Crystal record: Mg3CdHf4Ni6 (Pm)

Mg3CdHf4Ni6 was derived from Mg2Hf2Pt3 (R3m) by replacing 25% of the Mg by Cd in an ordered pattern, then replacing Pt by Ni.

The geometry is from r2SCAN (our DFT code, 500 eV cutoff) under symmetry constraints. Single-point runs followed with MS1 (VASP). Values from PBEsol (VASP) and the machine-learned potential PET-OMat-S follow a separate relaxation.

Computing times, on virtual CPUs of a shared AMD EPYC server
Method | k-points | One run
r2SCAN (our DFT code) | 7×5×5 | 3.4 min on 2 CPUs
r2SCAN (VASP) | 7×5×5 | not given
PBEsol (VASP) | 7×5×5 | not given
MS1 (VASP) | 7×5×5 | not given
r2SCAN (our DFT code, second run) | 7×5×5 | 2.8 min on 4 CPUs
PET-OMat-S | n/a | under 1 s on 1 CPU
One run is the wall time to compute the 14-atom cell from scratch, at fixed geometry with those k-points, plus any analysis of its bands, orbitals and charges, which differs between methods.

The properties listed below are for a state with no moment on Ni. MS1 is a meta-GGA “made simple”, with one fitted parameter. The density of states is a broadened average over interpolated bands, and can be 20% or more from the value at the Fermi level itself. A review of the runs doubts the density of states, as the average over energy may be far from the value at the Fermi level itself, and can even change the other way.

Method | Formation energy (eV/atom) | Volume per atom (Å³) | Bulk modulus (GPa) | Density of states within 0.4 eV of E_F (states/eV per atom)
r2SCAN | −0.197 | 16.38 | n/a | 0.60
PBEsol | −0.213 | 16.10 | n/a | 0.69
PET-OMat-S | −0.221 | 16.68 | 108 | n/a
MS1 | n/a | n/a | n/a | 0.65

It has no band gap in r2SCAN, and the states at the Fermi level are mainly Hf d and Ni d.

At 0 K, PET-OMat-S finds no imaginary vibration in a supercell of 28 atoms.

The crystal is monoclinic (Pm). Its primitive cell in POSCAR format:
Mg3CdHf4Ni6
1.0
-4.3453 0 0
0 2.5167 -7.002
0 -7.5379 0.0044
Cd Mg Hf Ni
1 3 4 6
Direct
0 0.9986 0.9998
0.5 0.9961 0.4984
0 0.4838 0.4956
0.5 0.4844 0.9938
0.5 0.7313 0.7439
0 0.7296 0.2436
0 0.2435 0.7485
0.5 0.2428 0.2462
0 0.1043 0.372
0.5 0.1072 0.8639
0.5 0.8629 0.1263
0 0.8646 0.6172
0 0.6194 0.8731
0.5 0.6229 0.3748